Relaxed structures: Y2TaNbO8

One point defect at a time was put into Y2TaNbO8: O vacancy (site 3 of 4); O vacancy (site 4 of 4); Y vacancy (site 1 of 2). The perfect cell has 24 atoms. Its lattice was held, and the atoms relaxed.

A neutral O vacancy (site 3 of 4) in Y2TaNbO8 (C2), 24-atom cell, relaxed in PBE (VASP):
23
Lattice="-0.1606 -5.5394 -3.8471 -0.1606 5.5394 -3.8471 7.069 0 0.0305" pbc="T T T"
O 3.372 -0.272 -5.95
Ta 1.655 1.195 -5.775
Y 5.113 1.414 -5.739
O 6.522 -0.492 -5.542
O 3.653 -3.206 -5.413
O 0.193 2.327 -5.426
O 1.277 -2.315 -4.168
O 4.808 3.213 -4.197
O 5.262 -5.197 -3.99
O 1.764 0.389 -4.021
Y 3.362 -1.415 -3.871
Y -0.15 4.102 -3.852
Nb 3.393 4.37 -3.858
Nb 6.869 -1.213 -3.819
O 1.476 -5.136 -3.649
O 4.972 0.368 -3.65
O 1.966 3.251 -3.453
O 5.438 -2.344 -3.406
O 6.664 2.316 -2.241
O 0.006 -0.342 -2.112
Ta 5.24 1.148 -1.905
Y 1.696 1.438 -1.925
O 3.314 -0.382 -1.746

A neutral O vacancy (site 4 of 4) in Y2TaNbO8 (C2), 24-atom cell, relaxed in PBE (VASP):
23
Lattice="-0.1606 -5.5394 -3.8471 -0.1606 5.5394 -3.8471 7.069 0 0.0305" pbc="T T T"
O 3.38 -0.389 -5.963
Ta 1.51 1.122 -5.743
Y 5.053 1.444 -5.739
O 6.759 -0.341 -5.555
O 3.615 -3.198 -5.452
O 0.102 2.323 -5.401
O 1.246 -2.327 -4.185
O 4.725 3.224 -4.179
O 5.473 -5.036 -3.996
O 1.793 0.394 -3.976
Y 3.362 -1.434 -3.817
Nb 6.885 -1.18 -3.809
Y 6.858 4.112 -3.821
Nb 3.253 4.32 -3.82
O 1.502 -5.266 -3.678
O 5.022 0.346 -3.666
O 5.457 -2.31 -3.476
O 3.085 -3.229 -2.27
O 6.67 2.335 -2.304
O 0.048 -0.369 -2.116
Ta 5.233 1.173 -1.899
Y 1.686 1.411 -1.875
O 3.376 -0.352 -1.706

A neutral Y vacancy (site 1 of 2) in Y2TaNbO8 (C2), 24-atom cell, spin-polarized, relaxed in PBE (VASP):
23
Lattice="-0.1606 -5.5394 -3.8471 -0.1606 5.5394 -3.8471 7.069 0 0.0305" pbc="T T T"
O 3.295 -0.231 -6.007
O 2.943 2.296 -5.916
Ta 1.51 1.109 -5.796
Y 5.018 1.424 -5.713
O 6.731 -0.345 -5.635
O 0.083 2.316 -5.399
O 1.04 -2.456 -4.17
O 4.814 3.236 -4.165
O 1.517 0.352 -4.005
O 5.295 -5.18 -3.928
Nb -0.161 -1.004 -3.847
Y -0.161 4.108 -3.847
Nb 3.374 4.376 -3.832
O 1.452 -5.18 -3.736
O 5.23 0.352 -3.659
O 5.708 -2.456 -3.494
O 1.934 3.236 -3.499
O 6.665 2.316 -2.264
O 0.017 -0.345 -2.029
Y 1.73 1.424 -1.951
Ta 5.238 1.109 -1.868
O 3.453 -0.231 -1.657
O 3.805 2.296 -1.748
